Pt6Ge2Si (P-6)

The starting structure is that of Pt2Ge (P-62m), with 1/3 of the Ge replaced by Si in one ordered arrangement.

How was it computed?
The geometry is from PBEsol (Quantum ESPRESSO, 50 Ry cutoff) under symmetry constraints. Values from the machine-learned potential PET-OMAD-S follow a separate relaxation.

Computing times, on virtual CPUs of a shared server
Method | k-points | One run
PBEsol (Quantum ESPRESSO) | 5×5×9 | 84 s on 4 CPUs
r2SCAN (VASP) | 5×5×9 | not given
PET-OMAD-S | n/a | under 1 s on 1 CPU
One run is the wall time to compute the 9-atom cell from scratch, at fixed geometry with those k-points, plus any analysis of its bands, orbitals and charges, which differs between methods.

A machine-learned potential finds that this structure, once disturbed, distorts and gains at least 19 meV per atom. The density of states is a broadened average over interpolated bands, and can be 20% or more from the value at the Fermi level itself.

Where are the atoms?
data_Pt6Ge2Si
_symmetry_space_group_name_H-M 'P-6'
_symmetry_Int_Tables_number 174
_cell_length_a 6.663
_cell_length_b 6.663
_cell_length_c 3.493
_cell_angle_alpha 90
_cell_angle_beta 90
_cell_angle_gamma 120
loop_
_atom_site_label
_atom_site_fract_x
_atom_site_fract_y
_atom_site_fract_z
Si1 0.6667 0.3333 0
Ge1 0.3333 0.6667 0
Ge2 0 0 0.5
Pt1 0.6248 0.0144 0.5
Pt2 0.2865 0.0032 0

What does the calculation predict?
Method | Formation energy (eV/atom) | Volume per atom (Å³) | Bulk modulus (GPa) | Density of states within 0.4 eV of E_F (states/eV per atom)
PBEsol | −0.468 | 14.92 | n/a | 0.21
PET-OMAD-S | −0.469 | 14.92 | 206 | n/a

It has no band gap in PBEsol.

What is known of its stability?
At 0 K, PET-OMAD-S finds no imaginary vibration in a supercell of 72 atoms.